Computed properties of RbAuSi2 (P4/mmm)

RbAuSi2 was built from RbAuC2 (P4/mmm) by replacing C by Si.

Structure relaxed by r2SCAN in our DFT code. Relaxed separately: the hybrid HSE06 (our DFT code) and PBEsol (our DFT code).

Computing times, on virtual CPUs of a shared AMD EPYC server
Method | k-points | One run
r2SCAN (our DFT code) | 5×5×5 | 21 s on 1 CPU
PBEsol (our DFT code) | 5×5×5 | 12 s on 1 CPU
r2SCAN+D3(BJ) (our DFT code) | 5×5×5 | 17 s on 1 CPU
r2SCAN0 (VASP) | 3×3×3 | not given
HSE06 (our DFT code) | 3×3×3 | 23 s on 1 CPU
One run is the wall time to compute the 4-atom cell from scratch, at fixed geometry with those k-points, plus any analysis of its bands, orbitals and charges, which differs between methods. Semilocal runs correct the energies, forces and stresses of r2SCAN0 (VASP) and HSE06 (our DFT code) for a coarse k-mesh, and a single run's time leaves them out.

A machine-learned potential finds that this structure, once disturbed, distorts and gains at least 392 meV per atom. The HSE06 k-mesh is coarse, which can put its gap about 0.05 eV off.

The crystal is tetragonal (P4/mmm). Its primitive cell in JSON:
{"lattice_angstrom": [[0.0, 3.6917, -3.6917], [0.0, 3.6917, 3.6917], [6.6843, 0.0, 0.0]], "species": ["Si", "Si", "Rb", "Au"], "fractional": [[0.5, 0.5, 0.1543], [0.5, 0.5, 0.8457], [0.0, 0.0, 0.0], [0.5, 0.5, 0.5]]}

Property | Method and value
Band gap (eV) | r2SCAN gives 0.54, HSE06 gives 1.00, PBEsol gives 0.35
Formation energy (eV/atom) | r2SCAN gives 0.368, HSE06 gives 0.392, PBEsol gives 0.460
Volume per atom (Å³) | r2SCAN gives 45.55, HSE06 gives 46.58, PBEsol gives 44.30
Harmonic-mean electron mass (m_e) | r2SCAN gives 0.416, HSE06 gives 0.439, PBEsol gives 0.435
Harmonic-mean hole mass (m_e) | r2SCAN gives 0.49, HSE06 gives 0.51, PBEsol gives 0.46
Highest TO phonon at Γ (cm⁻¹) | r2SCAN gives 721, HSE06 gives 737, PBEsol gives 705

In r2SCAN the gap is indirect; the valence edge is mainly Si p. The machine-learned potential SevenNet-0+D3(BJ) disagrees on the volume per atom, giving 38.97 Å³.

At 0 K, r2SCAN finds a vibration that is very soft or unstable. In r2SCAN it is unstable against its elements.